Relaxed structures: Nb3Ni5Sb5

Films of Nb3Ni5Sb5 with (100) faces were cut to different thicknesses. Each has the bulk's composition, and bare surfaces. Indices refer to the conventional cell of the ordered crystal (C2). The in-plane lattice was held at the bulk's, and all atoms relaxed.

The (100) surface of Nb3Ni5Sb5 (C2), 4.6 Å film, relaxed in r2SCAN:
13
Lattice="9.2359 0 0 0 5.9451 0 0 0 16.8252" pbc="T T F"
Sb 8.428 0.262 6.59
Ni 3.61 4.383 6.758
Ni 6.431 1.531 7.537
Sb 1.676 2.928 7.452
Nb 1.783 0.005 7.629
Sb 4.582 0.071 8.413
Nb 4.582 3.001 8.413
Ni 9.2 4.501 8.413
Nb 7.38 0.005 9.196
Ni 2.733 1.531 9.288
Sb 7.488 2.928 9.373
Ni 5.554 4.383 10.067
Sb 0.735 0.262 10.235

The (100) surface of Nb3Ni5Sb5 (C2), 9.2 Å film, relaxed in r2SCAN:
26
Lattice="9.2359 0 0 0 5.9451 0 0 0 21.4284" pbc="T T F"
Sb 8.421 0.326 6.556
Ni 3.528 4.357 6.77
Sb 1.615 2.937 7.411
Nb 1.793 0.03 7.533
Ni 6.491 1.493 7.612
Sb 4.631 0.001 8.297
Ni 9.215 4.643 8.406
Nb 4.557 2.944 8.451
Ni 2.779 1.5 9.2
Nb 7.381 0.034 9.35
Sb 7.531 3.031 9.275
Ni 5.569 4.428 10.203
Sb 0.999 0.066 10.322
Sb 3.51 3.039 11.106
Ni 8.176 1.456 11.226
Nb 6.364 3.007 12.079
Sb 6.214 0.058 12.153
Ni 1.731 4.473 12.228
Ni 4.53 1.67 13.023
Nb 9.188 5.917 12.977
Sb 9.115 2.973 13.132
Ni 7.254 4.466 13.816
Nb 2.716 3.002 13.895
Sb 2.895 5.909 14.017
Ni 0.982 1.385 14.658
Sb 5.324 3.299 14.872

The (100) surface of Nb3Ni5Sb5 (C2), 13.8 Å film, relaxed in r2SCAN:
39
Lattice="9.2359 0 0 0 5.9451 0 0 0 26.0315" pbc="T T F"
Sb 8.405 0.3 6.53
Ni 3.521 4.373 6.759
Sb 1.62 2.939 7.397
Nb 1.774 0.046 7.515
Ni 6.485 1.483 7.596
Sb 4.618 0.006 8.294
Nb 4.545 2.95 8.427
Ni 9.215 4.635 8.392
Ni 2.771 1.506 9.203
Nb 7.388 0.028 9.316
Sb 7.527 3.024 9.253
Ni 5.566 4.422 10.171
Sb 1.015 0.038 10.316
Sb 3.504 3.062 11.101
Ni 8.18 1.437 11.201
Sb 6.195 0.052 12.101
Nb 6.375 3.017 12.062
Ni 1.755 4.505 12.261
Nb 9.163 0.004 13.016
Ni 4.545 1.729 13.016
Sb 9.163 2.964 13.016
Ni 7.336 4.505 13.77
Sb 2.895 0.052 13.93
Nb 2.716 3.017 13.97
Ni 0.911 1.437 14.83
Sb 5.586 3.062 14.93
Sb 8.075 0.038 15.715
Ni 3.525 4.422 15.861
Nb 1.702 0.028 16.715
Ni 6.32 1.506 16.829
Sb 1.564 3.024 16.778
Nb 4.546 2.95 17.604
Ni 9.111 4.635 17.639
Sb 4.473 0.006 17.737
Ni 2.606 1.483 18.435
Nb 7.316 0.046 18.516
Sb 7.471 2.939 18.634
Ni 5.57 4.373 19.272
Sb 0.686 0.3 19.502
